PtNiSn2 (P-3m1)

PtNiSn2 was built from PtCuSn2 (P-3m1; itself made from SnCu by substitution) by replacing Cu by Ni.

Method
We optimised the atoms and lattice with plane-wave PBE in our DFT code, keeping the symmetry. For comparison we relaxed it with the machine-learned potential PET-OMat-S and optB86b-vdW (VASP).

Computing times, on virtual CPUs of a shared Intel Xeon (Granite Rapids) server
Method | k-points | One run
PBE (our DFT code) | 11×11×7 | 39 s on 1 CPU
optB86b-vdW (VASP) | 11×11×7 | not given
r2SCAN (VASP) | 11×11×7 | not given
PET-OMat-S | n/a | under 1 s on 1 CPU
One run is the wall time to compute the 4-atom cell from scratch, at fixed geometry with those k-points, plus any analysis of its bands, orbitals and charges, which differs between methods.

The density of states is a broadened average over interpolated bands, and can be 20% or more from the value at the Fermi level itself. The properties listed below are for a state with no moment on Ni. The Fermi velocity is from interpolated bands, which at times puts it 10 to 20% too low.

Structure
{"space_group": "P-3m1 (No. 164)", "abc_angstrom": [4.097, 4.097, 5.287], "angles": [90, 90, 120], "sites": [["Ni", "1b", 0, 0, 0.5], ["Sn", "2d", 0.3333, 0.6667, 0.2678], ["Pt", "1a", 0, 0, 0]]}

Properties
Property | PBE | PET-OMat-S | optB86b-vdW
Formation energy (eV/atom) | −0.427 | −0.436 | −0.470
Volume per atom (Å³) | 19.21 | 19.12 | 18.76
Bulk modulus (GPa) | 117 | 116 | n/a
Density of states at E_F (states/eV per atom) | 0.45 | n/a | 0.44
Shear modulus (GPa) | 46 | 42 | n/a
Debye temperature from elasticity (K) | 260 | 249 | n/a
Highest phonon at Γ (cm⁻¹) | 226 | 226 | n/a
Mean Fermi velocity (10⁵ m/s) | 8.0 | n/a | 8.2

It has no band gap in PBE, and the states at the Fermi level are mainly Sn p and Ni d.

Stability
At 0 K, PBE finds no imaginary vibration at the zone centre.